Relaxed structures: ScInTe3

In ScInTe3, every In atom was replaced by Al, Sb or Tl. Each began in the structure of ScInTe3, and the atoms and the lattice relaxed within its symmetry.

ScInTe3 (Cmc21), relaxed in r2SCAN+D3(BJ) (VASP):
{"group": "Cmc2_1", "cell": {"a": 4.286, "b": 21.836, "c": 7.066}, "sites": [["In", "4a", 0, 0.381, 0.9191], ["Sc", "4a", 0, 0.1676, 0.9993], ["Te", "4a", 0, 0.0583, 0.2455], ["Te", "4a", 0, 0.2684, 0.7181], ["Te", "4a", 0, 0.3962, 0.3044]]}

ScAlTe3 (Cmc21), relaxed in rev-vdW-DF2 (VASP):
{"group": "Cmc2_1", "cell": {"a": 4.145, "b": 21.817, "c": 6.894}, "sites": [["Al", "4a", 0, 0.3817, 0.909], ["Sc", "4a", 0, 0.1654, 0.9994], ["Te", "4a", 0, 0.0581, 0.2587], ["Te", "4a", 0, 0.2728, 0.7352], ["Te", "4a", 0, 0.3957, 0.2841]]}

ScSbTe3 (Cmc21), unstable to distortion according to a learned potential, relaxed in rev-vdW-DF2 (VASP):
{"group": "Cmc2_1", "cell": {"a": 4.173, "b": 21.053, "c": 7.343}, "sites": [["Sb", "4a", 0, 0.354, 0.9677], ["Sc", "4a", 0, 0.1665, 0.9708], ["Te", "4a", 0, 0.0741, 0.2779], ["Te", "4a", 0, 0.2513, 0.6439], ["Te", "4a", 0, 0.4148, 0.3261]]}

ScTlTe3 (Cmc21), relaxed in rev-vdW-DF2 (VASP):
{"group": "Cmc2_1", "cell": {"a": 4.229, "b": 21.427, "c": 7.267}, "sites": [["Sc", "4a", 0, 0.1716, 0.0035], ["Te", "4a", 0, 0.0563, 0.213], ["Te", "4a", 0, 0.2628, 0.7071], ["Te", "4a", 0, 0.4024, 0.3288], ["Tl", "4a", 0, 0.3828, 0.934]]}

ScTlTe3 (Cmc21), held on the lattice of ScInTe3, relaxed in r2SCAN+D3(BJ) (VASP):
{"group": "Cmc2_1", "cell": {"a": 4.288, "b": 21.832, "c": 7.065}, "sites": [["Sc", "4a", 0, 0.1693, 0.0008], ["Te", "4a", 0, 0.0578, 0.2317], ["Te", "4a", 0, 0.2657, 0.7116], ["Te", "4a", 0, 0.3991, 0.3166], ["Tl", "4a", 0, 0.3811, 0.9257]]}

ScTlTe3 (Cmc21), held on the lattice of ScInTe3, relaxed in rev-vdW-DF2 (VASP):
{"group": "Cmc2_1", "cell": {"a": 4.285, "b": 21.676, "c": 7.065}, "sites": [["Sc", "4a", 0, 0.1697, 0.0044], ["Te", "4a", 0, 0.056, 0.222], ["Te", "4a", 0, 0.2627, 0.7047], ["Te", "4a", 0, 0.4019, 0.3267], ["Tl", "4a", 0, 0.3804, 0.9286]]}
